Monoclinic ReMoO6 from first principles

This crystal was built from WMoO6 (Cmmm; itself made from WO3 by substitution) by replacing W by Re, then rearranging the Mo and Re atoms into a pattern of space group P2/m.

The geometry is from PBE (420 eV cutoff) under symmetry constraints. Values from the machine-learned potential PET-OMat-S and r2SCAN follow a separate relaxation.

Computing times, on virtual CPUs of a shared Intel Xeon (Granite Rapids) server
Method | k-points | One run
PBE | 5×5×5 | 2.7 min on 2 CPUs
r2SCAN | 5×5×5 | 2.1 min on 2 CPUs
PET-OMat-S | n/a | under 1 s on 1 CPU
One run is the wall time to compute the 24-atom cell from scratch, at fixed geometry with those k-points, plus any analysis of its bands, orbitals and charges, which differs between methods.

A machine-learned potential finds that this structure, once disturbed, distorts and gains at least 13 meV per atom. The density of states is a broadened average over interpolated bands, and can be 20% or more from the value at the Fermi level itself. The orbitals' densities at the program's own Fermi level add up to more than the PBE density of states. Two such values in three are over 10% too low, and some by half. A review of the runs doubts the density of states, as the average over energy may be centred away from the program's own Fermi level.

data_ReMoO6
_symmetry_space_group_name_H-M 'P2/m'
_symmetry_Int_Tables_number 10
_cell_length_a 7.383
_cell_length_b 7.587
_cell_length_c 7.404
_cell_angle_alpha 90
_cell_angle_beta 119.81
_cell_angle_gamma 90
loop_
_atom_site_label
_atom_site_fract_x
_atom_site_fract_y
_atom_site_fract_z
O1 0.5697 0 0.2803
O2 0.2153 0 0.284
O3 0.7818 0 0.0701
O4 0.5 0.2505 0
O5 0 0.2529 0
O6 0.5 0.2512 0.5
O7 0.5689 0.5 0.2799
O8 0.2119 0.5 0.2805
O9 0.7846 0.5 0.0696
Mo1 0.5 0 0.5
Mo2 0 0 0
Re1 0.5 0.5 0
Re2 0.5 0 0
Mo3 0.5 0.5 0.5
Re3 0 0.5 0

Method | Formation energy (eV/atom) | Volume per atom (Å³) | Bulk modulus (GPa) | Density of states within 0.4 eV of E_F (states/eV per atom)
PBE | −1.757 | 14.99 | n/a | 0.22
PET-OMat-S | n/a | 15.18 | 150 | n/a
r2SCAN | −1.857 | 14.66 | n/a | 0.21

It has no band gap in PBE, and the states at the Fermi level are mainly Re d, O p and Mo d.

At 0 K, PET-OMat-S finds it unstable, with imaginary vibration at the zone centre (down to 179i cm⁻¹).